Sr4LiHgPd8Sb6 (I-42m)

Sr4LiHgPd8Sb6 was modelled from Sr2MgPd4Sb3 (P-4m2) by replacing Mg by Li, then replacing 50% of the Li by Hg in an ordered pattern.

We optimised the atoms and lattice with plane-wave r2SCAN in VASP, keeping the symmetry. For comparison we relaxed it with PBEsol (VASP) and the machine-learned potential PET-OMAD-S.

Computing times, on virtual CPUs of a shared Intel Xeon server
Method | k-points | One run
r2SCAN (VASP) | 5×5×5 | not given
r2SCAN (GPAW) | 5×5×5 | 1.7 h on 8 CPUs
PBEsol (VASP) | 5×5×5 | not given
TM (VASP) | 5×5×5 | not given
PET-OMAD-S | n/a | under 1 s on 1 CPU
One run is the wall time to compute the 20-atom cell from scratch, at fixed geometry with those k-points, plus any analysis of its bands, orbitals and charges, which differs between methods.

The density of states is a broadened average over interpolated bands, and can be 20% or more from the value at the Fermi level itself. The k-mesh alone can make changes of about 3% in the density of states, so its trend here is hardly resolved.

Property | r2SCAN | PBEsol | PET-OMAD-S
Formation energy (eV/atom) | −0.829 | −0.771 | −0.771
Volume per atom (Å³) | 22.80 | 22.17 | 22.22
Density of states within 0.4 eV of E_F (states/eV per atom) | 0.41 | 0.43 | n/a

It has no band gap in r2SCAN, and the states at the Fermi level are mainly Pd d and Sb p.

At 0 K, PET-OMAD-S finds a vibration that is very soft or unstable.

The crystal is tetragonal (I-42m). Its primitive cell in POSCAR format:
Sr4LiHgPd8Sb6
1.0
-4.6305 0 -4.6305
4.6305 0 -4.6305
0 -10.6357 4.6305
Hg Li Sr Pd Sb
1 1 4 8 6
Direct
0 0 0
0.5 0.5 0
0.3762 0.8771 0.2533
0.8771 0.3762 0.2533
0.1229 0.1229 0.7467
0.6238 0.6238 0.7467
0.25 0.75 0.5
0.75 0.25 0.5
0.2478 0.2478 0.4956
0.7522 0.7522 0.5044
0.6793 0.1944 0.8738
0.1944 0.6793 0.8738
0.8056 0.8056 0.1262
0.3207 0.3207 0.1262
0 0.5 0
0.5 0 0
0.5615 0.0673 0.6288
0.0673 0.5615 0.6288
0.9327 0.9327 0.3712
0.4385 0.4385 0.3712